Relaxed structures: C14H10N2

In C14H10N2, every N atom was replaced by P, As or Sb. Each began in the structure of C14H10N2, and the atoms and the lattice relaxed within its symmetry.

C14H10N2 (P21/c), relaxed in r2SCAN+D3(BJ)-ATM (our DFT code):
{"group": "P2_1/c", "cell": {"a": 10.603, "b": 5.529, "c": 8.162, "beta": 99.16}, "sites": [["C", "4e", 0.1212, 0.0409, 0.2138], ["C", "4e", 0.1732, 0.6775, 0.6677], ["C", "4e", 0.19, 0.1936, 0.3301], ["C", "4e", 0.2955, 0.7481, 0.7374], ["C", "4e", 0.3131, 0.1257, 0.3994], ["C", "4e", 0.3678, 0.5973, 0.8542], ["C", "4e", 0.4914, 0.6042, 0.9518], ["H", "4e", 0.0257, 0.0936, 0.158], ["H", "4e", 0.1172, 0.7058, 0.0771], ["H", "4e", 0.15, 0.1381, 0.8654], ["H", "4e", 0.334, 0.5815, 0.2034], ["H", "4e", 0.3814, 0.1022, 0.075], ["N", "4e", 0.4003, 0.246, 0.5146]]}

C14H10P2 (P21/c), relaxed in r2SCAN+D3(BJ) (our DFT code):
{"group": "P2_1/c", "cell": {"a": 11.635, "b": 6.549, "c": 7.826, "beta": 105.84}, "sites": [["C", "4e", 0.0987, 0.0095, 0.8695], ["C", "4e", 0.1433, 0.1968, 0.944], ["C", "4e", 0.1762, 0.6452, 0.3504], ["C", "4e", 0.2653, 0.2347, 0.9953], ["C", "4e", 0.2985, 0.6092, 0.4006], ["C", "4e", 0.3442, 0.0834, 0.9709], ["C", "4e", 0.4731, 0.0898, 0.0151], ["H", "4e", 0.0034, 0.5187, 0.3313], ["H", "4e", 0.0822, 0.187, 0.4649], ["H", "4e", 0.1416, 0.7071, 0.7982], ["H", "4e", 0.2995, 0.1208, 0.5555], ["H", "4e", 0.4173, 0.6684, 0.7456], ["P", "4e", 0.4185, 0.7077, 0.9234]]}

C14H10P2 (P21/c), relaxed in rVV10 (our DFT code):
{"group": "P2_1/c", "cell": {"a": 11.609, "b": 6.579, "c": 7.809, "beta": 105.44}, "sites": [["C", "4e", 0.0959, 0.0133, 0.866], ["C", "4e", 0.1409, 0.2012, 0.9398], ["C", "4e", 0.1739, 0.643, 0.3489], ["C", "4e", 0.2638, 0.2379, 0.9919], ["C", "4e", 0.297, 0.6081, 0.3999], ["C", "4e", 0.3432, 0.0849, 0.9692], ["C", "4e", 0.4729, 0.0901, 0.014], ["H", "4e", 0.0002, 0.014, 0.173], ["H", "4e", 0.0794, 0.1812, 0.4594], ["H", "4e", 0.1387, 0.7089, 0.7973], ["H", "4e", 0.2982, 0.1168, 0.5513], ["H", "4e", 0.4178, 0.6702, 0.745], ["P", "4e", 0.4176, 0.7059, 0.9248]]}

C14H10P2 (P21/c), relaxed in r2SCAN+D3(BJ)-ATM (our DFT code):
{"group": "P2_1/c", "cell": {"a": 11.813, "b": 6.627, "c": 7.901, "beta": 109.43}, "sites": [["C", "4e", 0.0997, 0.0092, 0.8755], ["C", "4e", 0.1472, 0.195, 0.9486], ["C", "4e", 0.1747, 0.6436, 0.3547], ["C", "4e", 0.2695, 0.2328, 0.9972], ["C", "4e", 0.2972, 0.6078, 0.4021], ["C", "4e", 0.3456, 0.0828, 0.9718], ["C", "4e", 0.4744, 0.0888, 0.0152], ["H", "4e", 0.0043, 0.5193, 0.3394], ["H", "4e", 0.0883, 0.1898, 0.4704], ["H", "4e", 0.138, 0.7101, 0.8036], ["H", "4e", 0.3061, 0.1237, 0.5562], ["H", "4e", 0.4054, 0.6742, 0.7427], ["P", "4e", 0.4161, 0.7108, 0.9235]]}

C14H10P2 (P21/c), relaxed in PBEsol+D3 (SIESTA):
{"group": "P2_1/c", "cell": {"a": 11.525, "b": 6.212, "c": 7.503, "beta": 101.09}, "sites": [["C", "4e", 0.0965, 0.5027, 0.3586], ["C", "4e", 0.1353, 0.1986, 0.9393], ["C", "4e", 0.1796, 0.6661, 0.341], ["C", "4e", 0.2572, 0.244, 0.9953], ["C", "4e", 0.3019, 0.6228, 0.3964], ["C", "4e", 0.3419, 0.0858, 0.9689], ["C", "4e", 0.4711, 0.0971, 0.0145], ["H", "4e", 0.0004, 0.0368, 0.1834], ["H", "4e", 0.0686, 0.1789, 0.4632], ["H", "4e", 0.1489, 0.6722, 0.7838], ["H", "4e", 0.2866, 0.099, 0.5631], ["H", "4e", 0.4355, 0.6325, 0.7446], ["P", "4e", 0.4238, 0.6844, 0.9286]]}
